Relaxed structures: SnSSe

One point defect at a time was put into SnSSe: S vacancy; Sn-on-Se antisite. The perfect cell has 27 atoms. Its lattice was held, and the atoms relaxed.

A neutral S vacancy in SnSSe (P3m1), 27-atom cell, relaxed in rev-vdW-DF2 (VASP):
26
Lattice="0 6.5411 5.9816 -5.6648 3.2706 -5.9816 -5.6648 -3.2706 5.9816" pbc="T T T"
S -9.444 1.142 -1.48
S -5.61 1.271 -1.367
S -1.947 1.271 -1.367
S -7.536 4.289 -1.443
Sn -3.779 0.004 0.061
Sn -5.861 3.179 0.316
Sn -1.697 3.179 0.316
Se -5.539 5.523 1.371
Se -11.182 2.044 1.747
Se -7.706 2.044 1.747
Se -3.779 2.183 1.737
S -7.234 4.599 4.243
S -0.324 4.599 4.243
S -5.687 1.018 4.538
S -3.779 4.416 4.485
Sn -9.444 3.154 5.138
Sn -5.683 3.301 5.878
Sn -1.875 3.301 5.878
Sn -7.565 6.475 5.905
Sn -3.779 0.022 5.983
Se -9.444 5.094 7.226
Se -7.684 2.253 7.352
Se -3.779 2.218 7.54
Se -5.699 5.435 7.582
Se -1.859 5.435 7.582
Sn -5.657 3.205 11.887

A neutral Sn-on-Se antisite in SnSSe (P3m1), 27-atom cell, relaxed in rev-vdW-DF2 (VASP):
27
Lattice="0 6.5411 5.9816 -5.6648 3.2706 -5.9816 -5.6648 -3.2706 5.9816" pbc="T T T"
S -9.441 0.975 -1.753
S -2.093 0.961 -1.719
S -7.375 4.461 -1.694
S -5.759 1.08 -1.513
S -3.793 4.436 -1.408
S -5.589 7.672 -1.356
Sn -5.687 3.255 0.014
Sn -3.783 6.552 0.286
Se -7.77 2.173 1.525
Se -3.793 2.114 1.594
Se -5.761 5.407 1.72
Sn -10.549 2.758 2.56
S -5.758 1.124 4.2
S -3.833 4.293 4.446
S -7.702 4.276 4.526
Sn -3.709 0.024 5.356
Sn -7.514 -0.148 5.818
Sn -5.743 3.221 5.879
Sn -7.652 6.503 5.896
Sn -3.85 6.497 5.891
Sn -5.761 -3.007 6.011
Sn -1.89 3.29 5.965
Se -3.886 2.035 7.481
Se -5.738 5.412 7.502
Se -7.457 2.035 7.642
Se -1.984 5.456 7.586
Se -9.486 5.566 7.684
